Monoclinic WCr3P6Sb2 from first principles

WCr3P6Sb2 was modelled from WMo3P6As2 (Cm; itself made from Mo2P3As by substitution) by replacing As by Sb, then replacing Mo by Cr.

The geometry is from r2SCAN (our DFT code, 500 eV cutoff) under symmetry constraints. Values from PBEsol (our DFT code) and the machine-learned potential SevenNet-l3i5 follow a separate relaxation.

Computing times, on virtual CPUs of a shared AMD EPYC server
Method | k-points | One run
r2SCAN (our DFT code) | 10×10×3 | 2.7 min on 1 CPU
r2SCAN (VASP) | 10×10×3 | not given
PBEsol (our DFT code) | 10×10×3 | 1.8 min on 1 CPU
r2SCAN (our DFT code, second run) | 10×10×3 | 86 s on 1 CPU
OFR2 (VASP) | 10×10×3 | not given
HSE06 (our DFT code) | 10×10×3 | 1.8 min on 8 CPUs
SevenNet-l3i5 | n/a | under 1 s on 1 CPU
PBEsol+DMFT (w2dynamics) | 12×12×4 | not given
One run is the wall time to compute the 12-atom cell from scratch, at fixed geometry with those k-points, plus any analysis of its bands, orbitals and charges, which differs between methods. DMFT's k-points and times are for primitive cells, which can have fewer atoms, and one run covers its bands and all the iterations of its loop.

The properties listed below are for a state with no moment on Cr. The formation energy's elemental references include orthorhombic P. The density of states is a broadened average over interpolated bands, and can be 20% or more from the value at the Fermi level itself. A review of the runs doubts the density of states, as the average over energy may be far from the value at the Fermi level itself, and can even change the other way.

The crystal is monoclinic (Cm). Its primitive cell in POSCAR format:
WCr3P6Sb2
1.0
5.7216 -1.5492 -0.0309
5.7216 1.5492 -0.0309
-0.2024 0 10.2176
P Sb Cr W
6 2 3 1
Direct
0.3062 0.3062 0.6049
0.5549 0.5549 0.678
0.4374 0.4374 0.936
0.3042 0.3042 0.0958
0.563 0.563 0.1731
0.4347 0.4347 0.4436
0.706 0.706 0.8517
0.7016 0.7016 0.359
0.9122 0.9122 0.7487
0.0818 0.0818 0.5128
0.0853 0.0853 0.0066
0.9127 0.9127 0.2478

At 0 K, SevenNet-l3i5 finds no imaginary vibration in a supercell of 48 atoms.

Property | r2SCAN | PBEsol | SevenNet-l3i5
Formation energy (eV/atom) | −0.107 | −0.271 | −0.189
Volume per atom (Å³) | 15.09 | 14.67 | 15.16
Bulk modulus (GPa) | n/a | n/a | 109
Density of states within 0.4 eV of E_F (states/eV per atom) | 0.28 | 0.36 | n/a

It has no band gap in r2SCAN, and the states at the Fermi level are mainly Cr d. Dynamical mean-field theory (PBEsol+DMFT in w2dynamics; U = 4.5 eV and J = 0.7 eV on Cr d; a static U of 2 eV on P p and 2 eV on Sb p) describes the paramagnet at 600 K. Such results depend on U and J, and some true Mott insulators stay metals. The paramagnet is a Fermi liquid. It has a mass enhancement of 1.3 and no large unscreened d moment.